Monoclinic W5S6Se4 from first principles

The starting structure is that of WS2 (R3m), with 2/5 of the S replaced by Se in one ordered arrangement.

Method
r2SCAN+D3(BJ): meta-GGA DFT (VASP), gave the structure
HSE06@PBE: hybrid DFT (GPAW), at the r2SCAN+D3(BJ) geometry

Computing times, on virtual CPUs of a shared server
Method | k-points | One run
r2SCAN+D3(BJ) (VASP) | 7×7×2 | not given
r2SCAN+D3(BJ) (GPAW) | 7×7×2 | 32 min on 8 CPUs
HSE06@PBE (GPAW) | 4×4×1 | 7.5 min on 4 CPUs
One run is the wall time to compute the 15-atom cell from scratch, at fixed geometry with those k-points, plus any analysis of its bands, orbitals and charges, which differs between methods.

The HSE06@PBE k-mesh misses a band edge, which was reached by a step of 0.65 eV along the r2SCAN+D3(BJ) bands. Spin-orbit coupling is left out of the properties listed below, though the crystal holds W. The formation energy's elemental references include the S8 molecule.

Properties
Method | Band gap (eV) | Formation energy (eV/atom) | Volume per atom (Å³) | Harmonic-mean hole mass (m_e)
r2SCAN+D3(BJ) | 1.13 | −0.830 | 19.02 | 0.72
HSE06@PBE | 1.51 | n/a | n/a | n/a

In r2SCAN+D3(BJ) the gap is indirect; the valence edge is mainly W d; the conduction edge is mainly W d. The tight-binding model GFN1-xTB disagrees on the volume per atom, giving 17.52 Å³. mBJ in the program VASP has no result, as it failed a test of convergence.

Stability
At 0 K, the machine-learned potential PET-OMat-S+D3(BJ) finds no imaginary vibration in a supercell of 60 atoms.

Structure
data_W5S6Se4
_symmetry_space_group_name_H-M 'Cm'
_symmetry_Int_Tables_number 8
_cell_length_a 15.816
_cell_length_b 3.223
_cell_length_c 11.198
_cell_angle_alpha 90
_cell_angle_beta 92.05
_cell_angle_gamma 90
loop_
_atom_site_label
_atom_site_fract_x
_atom_site_fract_y
_atom_site_fract_z
S1 0.5864 0 0.586
S2 0.7479 0 0.7512
S3 0.3872 0 0.9839
S4 0.5497 0 0.1468
S5 0.3451 0 0.5501
S6 0.1467 0 0.9476
Se1 0.177 0 0.3783
Se2 0.9778 0 0.7755
Se3 0.7811 0 0.1763
Se4 0.955 0 0.358
W1 0.0004 0 0
W2 0.7992 0 0.4022
W3 0.6007 0 0.7994
W4 0.4032 0 0.198
W5 0.1993 0 0.6032